Relaxed structures: Hf4AlP

In Hf4AlP, one Hf atom in 16 was replaced by Ti or Y. All runs used one cell of 24 atoms, in which the atoms and the lattice relaxed.

Hf4AlP (P4/mcc), relaxed in TM (VASP):
{"group": "P4/mcc", "cell": {"a": 6.498, "c": 5.246}, "sites": [["Al", "2a", 0, 0, 0.25], ["Hf", "8m", 0.1653, 0.3529, 0], ["P", "2c", 0.5, 0.5, 0.25]]}

Hf4AlP (P4/mcc), relaxed in HSE06 (our DFT code):
{"group": "P4/mcc", "cell": {"a": 6.566, "c": 5.276}, "sites": [["Al", "2a", 0, 0, 0.25], ["Hf", "8m", 0.1641, 0.3528, 0], ["P", "2c", 0.5, 0.5, 0.25]]}

Hf4AlP (P4/mcc), relaxed in HISS (our DFT code):
{"group": "P4/mcc", "cell": {"a": 6.557, "c": 5.26}, "sites": [["Al", "2a", 0, 0, 0.25], ["Hf", "8m", 0.1638, 0.3527, 0], ["P", "2c", 0.5, 0.5, 0.25]]}

Ti substituting for Hf in Hf4AlP (P4/mcc), 1 in 16, relaxed in r2SCAN (our DFT code):
24
Lattice="6.5226 -0.0089 5.2673 -0.0089 6.517 5.2673 -6.5226 0.0089 5.2673" pbc="T T T"
Al 0.018 0.037 1.302
Hf -2.307 1.067 5.267
Hf 4.212 1.056 5.267
Hf 1.066 2.297 5.267
Hf -1.076 4.232 5.267
P -3.291 3.252 6.554
P 3.262 3.253 6.589
Hf -4.226 1.081 7.89
Hf 2.297 1.072 7.912
Hf -1.082 2.296 7.891
Hf 5.441 2.288 7.911
Hf -5.461 4.223 7.895
Hf 1.062 4.214 7.907
Hf 4.217 5.443 7.91
Hf -2.306 5.452 7.892
Al 0.018 0.037 9.232
P 3.232 3.243 9.248
P -3.261 3.262 9.213
Al -0.013 6.516 9.215
Ti 1.087 2.301 10.535
Hf -1.03 4.182 10.535
Hf -4.23 5.443 10.535
Hf 2.275 5.438 10.535
Al -0.013 6.516 11.854

Ti substituting for Hf in Hf4AlP (P4/mcc), 1 in 16, relaxed in PBEsol (our DFT code):
24
Lattice="6.4647 -0.0109 5.2384 -0.0109 6.462 5.2384 -6.4647 0.0109 5.2384" pbc="T T T"
Al 0.02 0.041 1.295
Hf -2.293 1.068 5.238
Hf 4.168 1.051 5.238
Hf 1.061 2.283 5.238
Hf -1.078 4.192 5.238
P -3.264 3.225 6.524
P 3.232 3.226 6.548
Hf -1.081 2.284 7.847
Hf -2.293 5.398 7.847
Hf -4.182 1.079 7.85
Hf 2.283 1.068 7.865
Hf 5.383 2.273 7.868
Hf -5.407 4.183 7.852
Hf 1.057 4.172 7.863
Hf 4.172 5.388 7.868
Al 0.02 0.041 9.182
P -3.233 3.237 9.168
P 3.2 3.214 9.192
Al -0.017 6.461 9.165
Ti 1.095 2.289 10.477
Hf -1.024 4.137 10.477
Hf -4.188 5.394 10.477
Hf 2.257 5.382 10.477
Al -0.017 6.461 11.789

Ti substituting for Hf in Hf4AlP (P4/mcc), 1 in 16, relaxed in TM (VASP):
24
Lattice="6.4779 -0.0097 5.2335 -0.0097 6.4741 5.2335 -6.4779 0.0097 5.2335" pbc="T T T"
Al 0.018 0.037 1.294
Hf -2.293 1.069 5.234
Hf 4.181 1.056 5.234
Hf 1.066 2.284 5.234
Hf -1.078 4.201 5.234
P -3.266 3.232 6.516
P 3.239 3.231 6.545
Hf -4.194 1.081 7.841
Hf -1.083 2.284 7.841
Hf -5.416 4.193 7.845
Hf -2.294 5.408 7.842
Hf 2.284 1.072 7.859
Hf 5.395 2.275 7.86
Hf 1.062 4.183 7.855
Hf 4.184 5.398 7.859
Al 0.018 0.037 9.173
P -3.239 3.241 9.156
P 3.212 3.222 9.185
Al -0.014 6.473 9.156
Ti 1.089 2.292 10.467
Hf -1.034 4.153 10.467
Hf -4.199 5.401 10.467
Hf 2.261 5.393 10.467
Al -0.014 6.473 11.778

Ti substituting for Hf in Hf4AlP (P4/mcc), 1 in 16, relaxed in HSE06 (our DFT code):
24
Lattice="6.5437 -0.008 5.262 -0.008 6.538 5.262 -6.5437 0.008 5.262" pbc="T T T"
Al 0.02 0.04 1.3
Al -0.004 0 3.943
Hf -2.319 1.073 5.262
Hf 4.222 1.058 5.262
Hf 1.071 2.307 5.262
Hf -1.079 4.243 5.262
P -3.301 3.263 6.548
Al -0.004 0 6.581
P 3.273 3.263 6.583
Hf -4.239 1.087 7.877
Hf 2.305 1.079 7.909
Hf -1.086 2.304 7.884
Hf 5.458 2.296 7.902
Hf -5.477 4.231 7.884
Hf 1.066 4.223 7.902
Hf -2.315 5.47 7.885
Hf 4.229 5.462 7.901
Al 0.02 0.04 9.224
P -3.271 3.271 9.203
P 3.243 3.255 9.238
Ti 1.093 2.314 10.524
Hf -1.029 4.191 10.524
Hf -4.242 5.459 10.524
Hf 2.284 5.452 10.524

Y substituting for Hf in Hf4AlP (P4/mcc), 1 in 16, relaxed in r2SCAN (our DFT code):
24
Lattice="6.5978 0.022 5.3142 0.0219 6.5583 5.3142 -6.5978 -0.022 5.3142" pbc="T T T"
Hf -2.3 1.061 5.314
Hf 4.272 1.094 5.314
Hf 1.091 2.31 5.314
Hf -1.073 4.236 5.314
P 3.315 3.286 6.641
P -3.264 3.294 6.683
Al -0.009 6.522 6.661
Hf -1.084 2.314 7.943
Hf 1.101 4.257 7.928
Hf 4.294 5.497 7.948
Hf -4.266 1.053 7.992
Hf 2.332 1.075 7.951
Hf 5.514 2.336 7.999
Hf -5.497 4.235 8.015
Hf -2.304 5.475 7.995
P -3.283 3.264 9.302
P 3.334 3.316 9.26
Al 0.037 6.543 9.304
Y 1.057 2.335 10.628
Hf -1.113 4.267 10.628
Hf -4.249 5.459 10.628
Hf 2.376 5.522 10.628
Al 0.037 6.543 11.953
Al -0.009 6.522 14.596

Y substituting for Hf in Hf4AlP (P4/mcc), 1 in 16, relaxed in PBEsol (our DFT code):
24
Lattice="6.5398 0.021 5.2839 0.0209 6.4933 5.2839 -6.5398 -0.021 5.2839" pbc="T T T"
Hf -2.288 1.062 5.284
Hf 4.23 1.092 5.284
Hf 1.095 2.294 5.284
Hf -1.072 4.185 5.284
P -3.239 3.261 6.637
P 3.286 3.252 6.607
Al -0.009 6.455 6.621
Hf -4.222 1.052 7.943
Hf 2.318 1.073 7.908
Hf -1.082 2.297 7.899
Hf 1.1 4.207 7.885
Hf 4.248 5.435 7.901
Hf 5.458 2.318 7.953
Hf -5.44 4.186 7.967
Hf -2.291 5.414 7.95
P -3.254 3.231 9.245
P 3.301 3.282 9.214
Al 0.038 6.479 9.251
Y 1.05 2.317 10.568
Hf -1.116 4.222 10.568
Hf -4.207 5.398 10.568
Hf 2.361 5.459 10.568
Al 0.038 6.479 11.885
Al -0.009 6.455 14.515

Y substituting for Hf in Hf4AlP (P4/mcc), 1 in 16, relaxed in TM (VASP):
24
Lattice="6.5523 0.0199 5.2817 0.0199 6.5075 5.2817 -6.5523 -0.0199 5.2817" pbc="T T T"
Hf -2.288 1.064 5.282
Hf 4.24 1.093 5.282
Hf 1.096 2.296 5.282
Hf -1.076 4.199 5.282
P -3.244 3.268 6.637
P 3.291 3.259 6.603
Al -0.01 6.47 6.619
Hf -4.233 1.055 7.943
Hf 2.319 1.075 7.902
Hf -1.086 2.299 7.896
Hf 5.466 2.319 7.949
Hf 1.102 4.221 7.882
Hf -2.293 5.425 7.945
Hf 4.259 5.445 7.9
Hf -5.45 4.201 7.963
P -3.261 3.239 9.242
P 3.308 3.288 9.208
Al 0.036 6.494 9.247
Y 1.054 2.316 10.563
Hf -1.119 4.234 10.563
Hf -4.218 5.41 10.563
Hf 2.36 5.469 10.563
Al 0.036 6.494 11.88
Al -0.01 6.47 14.508

Y substituting for Hf in Hf4AlP (P4/mcc), 1 in 16, relaxed in HSE06 (our DFT code):
24
Lattice="6.6206 0.0203 5.3041 0.0202 6.5892 5.3041 -6.6206 -0.0203 5.3041" pbc="T T T"
Hf -2.312 1.063 5.304
Hf 4.285 1.102 5.304
Hf 1.093 2.325 5.304
Hf -1.078 4.254 5.304
P 3.324 3.303 6.631
Al -0.01 6.554 6.647
P -3.278 3.308 6.663
Hf 2.344 1.079 7.935
Hf -1.089 2.331 7.929
Hf 1.101 4.276 7.915
Hf 4.305 5.519 7.937
Hf -4.277 1.058 7.977
Hf 5.532 2.351 7.983
Hf -5.52 4.256 7.997
Hf -2.316 5.499 7.975
P 3.342 3.328 9.249
P -3.296 3.282 9.282
Al 0.035 6.576 9.285
Y 1.063 2.34 10.608
Hf -1.114 4.282 10.608
Hf -4.259 5.488 10.608
Hf 2.383 5.547 10.608
Al 0.035 6.576 11.932
Al -0.01 6.554 14.569

Y substituting for Hf in Hf4AlP (P4/mcc), 1 in 16, relaxed in HISS (our DFT code):
24
Lattice="6.6141 0.0202 5.2851 0.0201 6.5838 5.2851 -6.6141 -0.0202 5.2851" pbc="T T T"
Hf -2.307 1.057 5.285
Hf 4.283 1.099 5.285
Hf 1.087 2.321 5.285
Hf -1.074 4.253 5.285
P -3.274 3.305 6.641
P 3.32 3.301 6.606
Al -0.01 6.549 6.623
Hf -4.275 1.054 7.95
Hf 2.339 1.075 7.906
Hf -1.085 2.328 7.902
Hf 1.096 4.275 7.887
Hf -2.312 5.497 7.944
Hf 4.302 5.517 7.911
Hf 5.529 2.348 7.954
Hf -5.518 4.255 7.968
P -3.294 3.281 9.25
P 3.34 3.325 9.214
Al 0.034 6.57 9.251
Y 1.061 2.336 10.57
Hf -1.108 4.276 10.57
Hf -4.256 5.485 10.57
Hf 2.379 5.545 10.57
Al 0.034 6.57 11.889
Al -0.01 6.549 14.518
